Relaxed structures: NpAu2Ge2

A uniaxial stress strained NpAu2Ge2 along [100]. Positive strain is tensile. The atoms and the rest of the lattice relaxed, so that the only stress is the imposed one.

NpAu2Ge2 (I4/mmm), spin-polarized, not the ground state, relaxed in PBEsol (our DFT code):
{"group": "I4/mmm", "cell": {"a": 4.252, "c": 10.683}, "sites": [["Au", "4d", 0, 0.5, 0.25], ["Ge", "4e", 0, 0, 0.388], ["Np", "2a", 0, 0, 0]]}

NpAu2Ge2 (I4/mmm), spin-polarized, not the ground state, relaxed in HSE06 (our DFT code) (doubtful: the cells may be in different spin or electronic states, so their differences needn't come from the stated change):
{"group": "I4/mmm", "cell": {"a": 4.354, "c": 10.562}, "sites": [["Au", "4d", 0, 0.5, 0.25], ["Ge", "4e", 0, 0, 0.3858], ["Np", "2a", 0, 0, 0]]}

NpAu2Ge2 (I4/mmm), +0.75% uniaxial strain along [100], spin-polarized, not the ground state, relaxed in PBEsol (our DFT code):
{"group": "Immm", "cell": {"a": 4.245, "b": 4.284, "c": 10.645}, "sites": [["Au", "4j", 0, 0.5, 0.2509], ["Ge", "4i", 0, 0, 0.3876], ["Np", "2a", 0, 0, 0]]}

NpAu2Ge2 (I4/mmm), +0.75% uniaxial strain along [100], spin-polarized, not the ground state, relaxed in r2SCAN (VASP) (doubtful: the cells may be in different spin or electronic states, so their differences needn't come from the stated change):
{"group": "Immm", "cell": {"a": 4.356, "b": 4.392, "c": 10.499}, "sites": [["Au", "4j", 0, 0.5, 0.2512], ["Ge", "4i", 0, 0, 0.3853], ["Np", "2a", 0, 0, 0]]}

NpAu2Ge2 (I4/mmm), +0.75% uniaxial strain along [100], spin-polarized, not the ground state, relaxed in HSE06 (our DFT code) (doubtful: the cells may be in different spin or electronic states, so their differences needn't come from the stated change):
{"group": "Immm", "cell": {"a": 4.372, "b": 4.385, "c": 10.56}, "sites": [["Au", "4j", 0, 0.5, 0.2514], ["Ge", "4i", 0, 0, 0.3851], ["Np", "2a", 0, 0, 0]]}
